Relaxed structures: AlB5N6

Biaxial strain was applied to AlB5N6 in the (100) plane. Positive strain is tensile. Indices refer to the conventional cell of the ordered crystal (Cm). On the hexagonal axes of the simpler crystal in which B and Al aren't told apart, (100) is of the type {10-10}. The atoms and the rest of the lattice relaxed, so that the only stress is the imposed one.

AlB5N6 (Cm), relaxed in LDA (VASP):
{"group": "Cm", "cell": {"a": 13.807, "b": 2.615, "c": 4.301, "beta": 90.24}, "sites": [["Al", "2a", 0.1118, 0, 0.004], ["B", "2a", 0.0512, 0.5, 0.4891], ["B", "2a", 0.2272, 0, 0.4966], ["B", "2a", 0.2843, 0.5, 0.0054], ["B", "2a", 0.3887, 0.5, 0.5018], ["B", "2a", 0.4393, 0, 0.0047], ["N", "2a", 0.0385, 0.5, 0.1422], ["N", "2a", 0.1124, 0, 0.5818], ["N", "2a", 0.2365, 0, 0.1356], ["N", "2a", 0.2795, 0.5, 0.6305], ["N", "2a", 0.3877, 0.5, 0.1278], ["N", "2a", 0.4429, 0, 0.6304]]}

AlB5N6 (Cm), -1.2% biaxial strain in the (100) plane, relaxed in LDA (VASP):
{"group": "Cm", "cell": {"a": 13.873, "b": 2.583, "c": 4.249, "beta": 90.27}, "sites": [["Al", "2a", 0.1122, 0, 0.0071], ["B", "2a", 0.0511, 0.5, 0.49], ["B", "2a", 0.2276, 0, 0.497], ["B", "2a", 0.2845, 0.5, 0.0047], ["B", "2a", 0.3888, 0.5, 0.5011], ["B", "2a", 0.4391, 0, 0.004], ["N", "2a", 0.0376, 0.5, 0.1415], ["N", "2a", 0.1127, 0, 0.5815], ["N", "2a", 0.2366, 0, 0.1348], ["N", "2a", 0.2798, 0.5, 0.6304], ["N", "2a", 0.3874, 0.5, 0.1276], ["N", "2a", 0.4428, 0, 0.6303]]}

AlB5N6 (Cm), -2.4% biaxial strain in the (100) plane, relaxed in LDA (VASP):
{"group": "Cm", "cell": {"a": 13.943, "b": 2.552, "c": 4.198, "beta": 90.3}, "sites": [["Al", "2a", 0.1125, 0, 0.0105], ["B", "2a", 0.0509, 0.5, 0.491], ["B", "2a", 0.2279, 0, 0.4975], ["B", "2a", 0.2847, 0.5, 0.0041], ["B", "2a", 0.3889, 0.5, 0.5005], ["B", "2a", 0.4388, 0, 0.0034], ["N", "2a", 0.0368, 0.5, 0.1406], ["N", "2a", 0.1129, 0, 0.5811], ["N", "2a", 0.2366, 0, 0.1339], ["N", "2a", 0.2801, 0.5, 0.6302], ["N", "2a", 0.3871, 0.5, 0.1272], ["N", "2a", 0.4428, 0, 0.63]]}

AlB5N6 (Cm), -3.6% biaxial strain in the (100) plane, relaxed in LDA (VASP):
{"group": "Cm", "cell": {"a": 14.016, "b": 2.521, "c": 4.146, "beta": 90.32}, "sites": [["Al", "2a", 0.1129, 0, 0.0142], ["B", "2a", 0.0506, 0.5, 0.492], ["B", "2a", 0.2283, 0, 0.4979], ["B", "2a", 0.2849, 0.5, 0.0036], ["B", "2a", 0.389, 0.5, 0.5], ["B", "2a", 0.4386, 0, 0.0029], ["N", "2a", 0.0359, 0.5, 0.1396], ["N", "2a", 0.1131, 0, 0.5807], ["N", "2a", 0.2366, 0, 0.133], ["N", "2a", 0.2805, 0.5, 0.6298], ["N", "2a", 0.3867, 0.5, 0.1268], ["N", "2a", 0.4428, 0, 0.6296]]}

AlB5N6 (Cm), -3.6% biaxial strain in the (100) plane, other dimensions held, relaxed in LDA (VASP):
{"group": "Cm", "cell": {"a": 13.807, "b": 2.521, "c": 4.146, "beta": 90.23}, "sites": [["Al", "2a", 0.1129, 0, 0.0116], ["B", "2a", 0.0508, 0.5, 0.492], ["B", "2a", 0.2278, 0, 0.498], ["B", "2a", 0.2847, 0.5, 0.0036], ["B", "2a", 0.3888, 0.5, 0.5002], ["B", "2a", 0.4386, 0, 0.0028], ["N", "2a", 0.0365, 0.5, 0.1403], ["N", "2a", 0.1132, 0, 0.5808], ["N", "2a", 0.2367, 0, 0.1338], ["N", "2a", 0.2802, 0.5, 0.6301], ["N", "2a", 0.387, 0.5, 0.127], ["N", "2a", 0.4429, 0, 0.6298]]}
